Relaxed structures: WP2

Shear strain was applied to WP2 between [100] and [010]. The strain is the decrease of the right angle between them, in hundredths of a radian. Only the atoms relaxed in the strained cells.

WP2 (Cmc21), +1.12% shear strain between [100] and [010], relaxed in PBEsol (VASP):
{"group": "P2_1", "cell": {"a": 3.151, "b": 4.956, "c": 5.771, "beta": 105.2}, "sites": [["P", "2a", 0.0684, 0.6171, 0.1403], ["P", "2a", 0.2008, 0.2995, 0.4059], ["W", "2a", 0.4077, 0.5003, 0.8137]]}

WP2 (Cmc21), +2.25% shear strain between [100] and [010], relaxed in PBEsol (VASP):
{"group": "P2_1", "cell": {"a": 3.151, "b": 4.956, "c": 5.754, "beta": 104.6}, "sites": [["P", "2a", 0.0667, 0.6171, 0.1403], ["P", "2a", 0.1986, 0.2996, 0.4059], ["W", "2a", 0.4086, 0.5003, 0.8136]]}

WP2 (Cmc21), +3.38% shear strain between [100] and [010], relaxed in PBEsol (VASP):
{"group": "P2_1", "cell": {"a": 3.152, "b": 4.956, "c": 5.737, "beta": 104.0}, "sites": [["P", "2a", 0.0649, 0.6171, 0.1403], ["P", "2a", 0.1964, 0.2996, 0.4059], ["W", "2a", 0.4094, 0.5002, 0.8135]]}
